Relaxed structures: SrWO4

In SrWO4, one Sr atom in 4 was replaced by K, Sc or Lu. All runs used one cell of 24 atoms, in which the atoms and the lattice relaxed.

SrWO4 (C2/c), relaxed in r2SCAN:
{"group": "C2/c", "cell": {"a": 7.682, "b": 11.929, "c": 5.432, "beta": 134.99}, "sites": [["O", "8f", 0.1416, 0.2076, 0.157], ["O", "8f", 0.2347, 0.0423, 0.6264], ["Sr", "4e", 0, 0.375, 0.75], ["W", "4e", 0, 0.1249, 0.25]]}

K substituting for Sr in SrWO4 (C2/c), 1 in 4, spin-polarized, relaxed in r2SCAN:
24
Lattice="-2.718 -2.7463 5.9816 2.718 2.7463 5.9816 -5.4619 5.5184 0" pbc="T T T"
O -1.491 0.731 1.966
O -4.031 4.738 2.021
W -2.724 0.006 3.009
K -0.006 2.753 2.991
W -2.737 5.512 2.999
O -1.948 -1.304 3.971
O -3.501 1.317 3.971
O -1.992 4.28 4.041
O -3.482 6.744 4.041
O -0.817 1.181 5.026
O -4.649 4.185 4.957
W -5.492 0.071 5.966
Sr -2.694 2.731 5.984
Sr 2.681 2.775 5.984
W -5.419 5.46 5.966
O -1.321 4.766 6.948
O -4.154 6.258 6.948
O -1.173 -0.877 6.966
O -4.276 0.89 6.966
O -1.24 2.029 7.948
O -4.162 3.539 8.002
Sr -2.737 5.512 8.956
O -3.544 4.093 10.939
O -1.914 1.578 11.008

K substituting for Sr in SrWO4 (C2/c), 1 in 4, spin-polarized, relaxed in PBEsol (doubtful: it relaxed to a cell whose proportions differ from the given one's by over 8%):
24
Lattice="-2.7142 -2.7328 5.928 2.7142 2.7328 5.928 -5.4426 5.4798 0" pbc="T T T"
O -1.487 0.738 1.933
O -4.021 4.688 1.987
W -2.718 0.004 2.98
K -0.004 2.736 2.969
O -1.933 -1.304 3.943
O -3.503 1.311 3.943
O -1.972 4.251 4.011
O -3.478 6.701 4.011
O -4.625 4.15 4.906
O -0.832 1.17 4.973
W -5.477 0.068 5.919
Sr -2.689 2.713 5.927
Sr 2.681 2.76 5.927
W -5.401 5.419 5.919
O -1.17 -0.892 6.923
O -4.265 0.899 6.923
O -1.313 4.719 6.898
O -4.136 6.233 6.898
O -1.234 2.001 7.861
O -4.143 3.532 7.915
W -5.439 2.744 8.89
Sr -2.725 5.476 8.877
O -3.539 4.07 10.834
O -1.889 1.57 10.901

K substituting for Sr in SrWO4 (C2/c), 1 in 4, spin-polarized, relaxed in HISS:
24
Lattice="-2.6903 -2.7192 5.9841 2.6903 2.7192 5.9841 -5.5019 5.5586 0" pbc="T T T"
O -1.497 0.733 1.982
O -4.055 4.761 2.037
W -2.721 0.03 3.021
K -0.03 2.749 3.005
W -2.781 5.529 3.006
O -1.946 -1.271 3.969
O -3.495 1.331 3.969
O -2.023 4.346 4.07
O -3.54 6.711 4.07
O -4.731 4.111 4.977
O -0.807 1.184 5.054
W -5.459 0.124 5.95
Sr -2.675 2.726 5.991
Sr 2.614 2.773 5.991
W -5.484 5.494 5.95
O -1.343 4.805 6.905
O -4.219 6.253 6.905
O -1.174 -0.841 6.953
O -4.267 0.901 6.953
O -1.254 2.047 7.966
O -4.198 3.577 8.021
Sr -2.781 5.529 8.888
O -1.944 1.595 11.038
O -3.521 4.227 10.961

Sc substituting for Sr in SrWO4 (C2/c), 1 in 4, spin-polarized, relaxed in r2SCAN:
24
Lattice="-2.5696 -2.6379 5.7516 2.5696 2.6379 5.7516 -5.3022 5.4385 0" pbc="T T T"
O -3.858 4.631 1.881
O -1.213 1.031 2.147
W -2.61 0.041 2.894
Sc -0.041 2.679 2.892
Sr -5.261 2.76 2.88
W -2.692 5.398 2.96
O -1.779 3.986 3.691
O -3.605 6.81 3.691
O -1.652 -1.15 3.902
O -3.569 1.231 3.902
O -0.726 1.451 4.737
O -4.334 4.319 4.732
W -0.038 0.072 5.655
Sr -2.593 -2.584 5.768
Sr -2.628 2.665 5.768
O -1.291 -0.663 6.686
O -3.93 0.745 6.686
O -1.203 4.491 6.751
O -4.181 6.305 6.751
O -4.095 3.527 7.633
O -1.438 1.688 7.899
O -1.925 1.268 10.489
O -3.62 3.839 10.484
W -2.613 2.648 11.407

Sc substituting for Sr in SrWO4 (C2/c), 1 in 4, spin-polarized, relaxed in PBEsol (doubtful: it relaxed to a cell whose proportions differ from the given one's by over 8%):
24
Lattice="-2.5975 -2.6314 5.6873 2.5975 2.6314 5.6873 -5.2616 5.3293 0" pbc="T T T"
Sr -0.018 0.02 0.006
O -3.825 4.498 1.842
O -1.24 0.964 2.049
Sc -0.017 2.648 2.849
Sr -5.245 2.681 2.855
W -2.647 5.313 2.912
O -1.723 3.896 3.638
O -3.572 6.73 3.638
O -1.718 -1.131 3.882
O -3.51 1.164 3.882
O -0.727 1.418 4.658
O -4.317 4.238 4.682
W -0.053 0.075 5.645
Sr -2.613 2.644 5.694
O -1.345 -0.67 6.639
O -3.883 0.704 6.639
O -1.125 4.365 6.741
O -4.17 6.26 6.741
O -4.068 3.496 7.53
O -1.39 1.701 7.736
W -0.017 2.648 8.505
O -1.904 1.247 10.345
O -3.575 3.756 10.37
W -2.577 2.59 11.333

Sc substituting for Sr in SrWO4 (C2/c), 1 in 4, spin-polarized, relaxed in HISS:
24
Lattice="-2.4949 -2.6305 5.6941 2.4949 2.6305 5.6941 -5.26 5.5321 0" pbc="T T T"
Sr -0.004 0.037 0.034
O -3.831 4.723 1.912
O -1.23 1.049 2.12
W -2.562 0.068 2.931
Sc -0.068 2.698 2.861
W -2.698 5.464 3.014
O -1.749 4.028 3.652
O -3.646 6.901 3.652
O -1.498 -1.065 3.929
O -3.627 1.201 3.929
O -0.785 1.482 4.679
O -4.219 4.443 4.666
W -0.065 0.077 5.514
Sr -2.626 2.729 5.728
O -1.248 -0.639 6.599
O -3.877 0.775 6.599
O -1.205 4.554 6.63
O -4.19 6.375 6.63
O -4.059 3.575 7.607
O -1.4 1.717 7.815
Sr -2.698 5.464 8.523
O -1.845 1.284 10.373
O -3.671 3.855 10.36
W -2.565 2.689 11.208

Lu substituting for Sr in SrWO4 (C2/c), 1 in 4, spin-polarized, relaxed in r2SCAN:
24
Lattice="-2.6472 -2.6706 5.7883 2.6472 2.6706 5.7883 -5.341 5.3867 0" pbc="T T T"
O -3.87 4.582 1.873
O -1.229 0.944 2.117
Sr -5.329 2.705 2.909
W -2.682 5.375 2.915
O -1.807 4.024 3.748
O -3.557 6.727 3.748
O -1.783 -1.245 3.875
O -3.535 1.268 3.875
O -0.709 1.4 4.788
O -4.468 4.229 4.8
Sr -2.667 -2.624 5.791
W -0.037 0.055 5.761
Sr -2.651 2.647 5.791
O -1.331 -0.687 6.764
O -3.987 0.71 6.764
O -1.195 4.508 6.792
O -4.169 6.243 6.792
O -4.142 3.498 7.661
O -1.442 1.749 7.905
Lu -2.659 0.011 8.663
W -0.012 2.682 8.663
O -1.962 1.294 10.576
O -3.543 3.851 10.589
W -2.633 2.639 11.55

Lu substituting for Sr in SrWO4 (C2/c), 1 in 4, spin-polarized, relaxed in HISS:
24
Lattice="-2.619 -2.6656 5.7541 2.619 2.6656 5.7541 -5.3294 5.4216 0" pbc="T T T"
O -3.862 4.626 1.885
O -1.249 0.952 2.095
W -2.642 0.023 2.891
Sr -5.307 2.733 2.891
W -2.688 5.399 2.924
O -1.816 4.049 3.733
O -3.559 6.749 3.733
O -1.727 -1.212 3.88
O -3.557 1.257 3.88
O -0.724 1.402 4.755
O -4.445 4.277 4.769
W -0.046 0.055 5.695
Sr -2.633 -2.625 5.761
Sr -2.651 2.67 5.761
O -1.305 -0.682 6.71
O -3.978 0.727 6.71
O -1.195 4.548 6.727
O -4.18 6.25 6.727
O -4.132 3.506 7.639
O -1.416 1.759 7.849
Lu -2.642 0.023 8.602
O -1.941 1.309 10.509
O -3.549 3.856 10.523
W -2.618 2.656 11.449
